Relaxed structures: CdCoO2

In CdCoO2, every Co atom was replaced by Mg, Ca or Sr. Each began in the structure of CdCoO2, and the atoms and the lattice relaxed within its symmetry.

CdCoO2 (P4/mmm), spin-polarized, relaxed in r2SCAN (VASP):
{"group": "P4/mmm", "cell": {"a": 3.158, "c": 4.655}, "sites": [["Cd", "1d", 0.5, 0.5, 0.5], ["Co", "1a", 0, 0, 0], ["O", "1b", 0, 0, 0.5], ["O", "1c", 0.5, 0.5, 0]]}

CdCoO2 (P4/mmm), spin-polarized, relaxed in vdW-DF2 (VASP):
{"group": "P4/mmm", "cell": {"a": 3.245, "c": 4.826}, "sites": [["Cd", "1d", 0.5, 0.5, 0.5], ["Co", "1a", 0, 0, 0], ["O", "1b", 0, 0, 0.5], ["O", "1c", 0.5, 0.5, 0]]}

MgCdO2 (P4/mmm), relaxed in r2SCAN (VASP):
{"group": "P4/mmm", "cell": {"a": 3.205, "c": 4.532}, "sites": [["Cd", "1d", 0.5, 0.5, 0.5], ["Mg", "1a", 0, 0, 0], ["O", "1b", 0, 0, 0.5], ["O", "1c", 0.5, 0.5, 0]]}

MgCdO2 (P4/mmm), relaxed in vdW-DF2 (VASP):
{"group": "P4/mmm", "cell": {"a": 3.29, "c": 4.649}, "sites": [["Cd", "1d", 0.5, 0.5, 0.5], ["Mg", "1a", 0, 0, 0], ["O", "1b", 0, 0, 0.5], ["O", "1c", 0.5, 0.5, 0]]}

CaCdO2 (P4/mmm), relaxed in r2SCAN (VASP):
{"group": "P4/mmm", "cell": {"a": 3.37, "c": 4.753}, "sites": [["Ca", "1a", 0, 0, 0], ["Cd", "1d", 0.5, 0.5, 0.5], ["O", "1b", 0, 0, 0.5], ["O", "1c", 0.5, 0.5, 0]]}

CaCdO2 (P4/mmm), relaxed in vdW-DF2 (VASP):
{"group": "P4/mmm", "cell": {"a": 3.456, "c": 4.875}, "sites": [["Ca", "1a", 0, 0, 0], ["Cd", "1d", 0.5, 0.5, 0.5], ["O", "1b", 0, 0, 0.5], ["O", "1c", 0.5, 0.5, 0]]}

SrCdO2 (P4/mmm), unstable to distortion according to a learned potential, relaxed in r2SCAN (VASP):
{"group": "P4/mmm", "cell": {"a": 3.511, "c": 4.929}, "sites": [["Cd", "1d", 0.5, 0.5, 0.5], ["O", "1b", 0, 0, 0.5], ["O", "1c", 0.5, 0.5, 0], ["Sr", "1a", 0, 0, 0]]}

SrCdO2 (P4/mmm), unstable to distortion according to a learned potential, relaxed in vdW-DF2 (VASP):
{"group": "P4/mmm", "cell": {"a": 3.611, "c": 5.065}, "sites": [["Cd", "1d", 0.5, 0.5, 0.5], ["O", "1b", 0, 0, 0.5], ["O", "1c", 0.5, 0.5, 0], ["Sr", "1a", 0, 0, 0]]}
